Orthorhombic Rb2LiVO4 from first principles

The starting structure is Materials Project mp-19123.

Method
VASP relaxed the atoms and the lattice in PBE+U, with PBE PAW potentials (Li_sv, O, V_pv, Rb_sv), a 520 eV cutoff, Gaussian smearing of 0.05 eV, U = 3.25 eV on V d and 4×4×3 k-points along the computed cell's own vectors. r2SCAN was run once at that geometry, with no U, from the same starting spins. The spins are collinear and spin–orbit coupling is left out, so no moment has an orbital part. An atom's moment is the part within a sphere round it, so the atoms' moments needn't add up to the cell's.

Computing times, on virtual CPUs of a shared Intel Xeon server
Method | k-points | Work | Runs | Total CPU time
PBE+U (VASP) | 4×4×3 | 1 cell of 16 atoms, relaxed | 4 | 34 min
r2SCAN (VASP) | 4×4×3 | 1 cell of 16 atoms, fixed geometry | 1 | 47 min
A total includes any relaxation, mostly from another method's geometry, and further runs for band edges, spin states, other properties or references, whose cells and meshes can differ.

The PBE+U formation energy is against the pure elements, each relaxed by the same method but with no U on V. It includes the fitted corrections of Wang et al. (2021) that the Materials Project uses: −0.687 eV for each O and −1.700 eV for each V. In a test on known compounds, such values lay typically 0.05 eV per atom from measured enthalpies, and over 0.18 in one case of ten. It doesn't show whether the crystal is stable against other compounds.

Structure
The crystal is orthorhombic (Cmc21). Its 16-atom cell in extended XYZ format, in Å:
16
Lattice="2.9831 -5.9914 0 2.9831 5.9914 0 0 0 7.9952" pbc="T T T"
Li 2.983 3.589 6.626
Li 2.983 -3.589 2.628
O 1.557 1.768 1.74
O 4.409 -1.768 5.738
O 2.983 1.625 7.268
O 2.983 -1.625 3.271
O 4.409 1.768 1.74
O 1.557 -1.768 5.738
O 2.983 -4.03 4.614
O 2.983 4.03 0.616
V 2.983 -2.296 4.883
V 2.983 2.296 0.886
Rb 2.983 1.253 4.393
Rb 2.983 -1.253 0.395
Rb 2.983 5.229 3.286
Rb 2.983 -5.229 7.283

Spin moments in μB, in the same order of atoms:
PBE+U: 0.00 0.00 0.00 0.00 0.00 0.00 0.00 0.00 0.00 0.00 0.00 0.00 0.00 0.00 0.00 0.00
r2SCAN: 0.00 0.00 0.00 0.00 0.00 0.00 0.00 0.00 0.00 0.00 0.00 0.00 0.00 0.00 0.00 0.00

Results
Net spin moment of the 16-atom cell: PBE+U gives 0.00 μB, r2SCAN gives 0.00 μB
Formation energy: PBE+U gives −2.380 eV/atom
Volume: PBE+U gives 17.86 Å³ per atom

In PBE+U the state given has no atom with a moment of 0.1 μB or more, and a gap at the computed k-points. Its spins started with sizes of 3 μB on V. The crystal was first relaxed from a start with parallel spins, and one other pattern of signs was then tried at that geometry. That ended with much the same moments as the first. An order that wasn't tried may lie lower. The relaxation kept the symmetry of the atoms and their starting spins. Any distortions of under 0.02 Å were then averaged out.

Experiment
The measured lattice constant a is 5.879 Å (Kissel et al., 1989), while PBE+U gives 5.966 Å. The measured lattice constant c is 7.933 Å (Kissel et al., 1989), while PBE+U gives 7.995 Å. The measured lattice constant b is 11.701 Å (Kissel et al., 1989), while PBE+U gives 11.983 Å.